Computed properties of CdZn3Se2Te2 (Pm)

The starting structure is that of ZnTe (F-43m), with 1/2 of the Te replaced by Se and 1/4 of the Zn replaced by Cd in one ordered arrangement.

Method
We optimised the atoms and lattice with plane-wave PBEsol in VASP, keeping the symmetry. We then ran the hybrid HSE06@PBE (GPAW) on the result. For comparison we relaxed it with the machine-learned potential PET-OMAD-S.

Computing times, on virtual CPUs of a shared server
Method | k-points | One run
PBEsol (VASP) | 4×6×4 | not given
HSE06@PBE (GPAW) | 2×4×2 | 2.7 min on 2 CPUs
PET-OMAD-S | n/a | under 1 s on 1 CPU
One run is the wall time to compute the 8-atom cell from scratch, at fixed geometry with those k-points, plus any analysis of its bands, orbitals and charges, which differs between methods.

Spin-orbit coupling is left out of the properties listed below, though the crystal holds Te.

Structure
The crystal is monoclinic (Pm). Its primitive cell in POSCAR format:
CdZn3Se2Te2
1.0
7.2969 0 -0.0138
0 4.2197 0
-2.4453 0 6.9073
Zn Se Cd Te
3 2 1 2
Direct
0.2633 0.5 0.2545
0.737 0.5 0.7459
0.7348 0 0.2438
0.3838 0.5 0.6125
0.3779 0 0.1413
0.2654 0 0.7575
0.8627 0 0.6201
0.8751 0.5 0.1244

Cd has 3 Se at 2.64 to 2.65 and 1 Te at 2.77 Å.

Properties
Property | Method and value
Band gap (eV) | PBEsol gives 0.56, HSE06@PBE gives 1.46
Formation energy (eV/atom) | PBEsol gives −0.495, PET-OMAD-S gives −0.501
Volume per atom (Å³) | PBEsol gives 26.57, PET-OMAD-S gives 26.57
Bulk modulus (GPa) | PET-OMAD-S gives 52
Harmonic-mean electron mass (m_e) | PBEsol gives 0.075
Harmonic-mean hole mass (m_e) | PBEsol gives 0.17

In PBEsol the gap is direct; the valence edge is mainly Te p; the conduction edge is mainly Zn s and Se s.

Stability
At 0 K, PET-OMAD-S finds no imaginary vibration in a supercell of 16 atoms.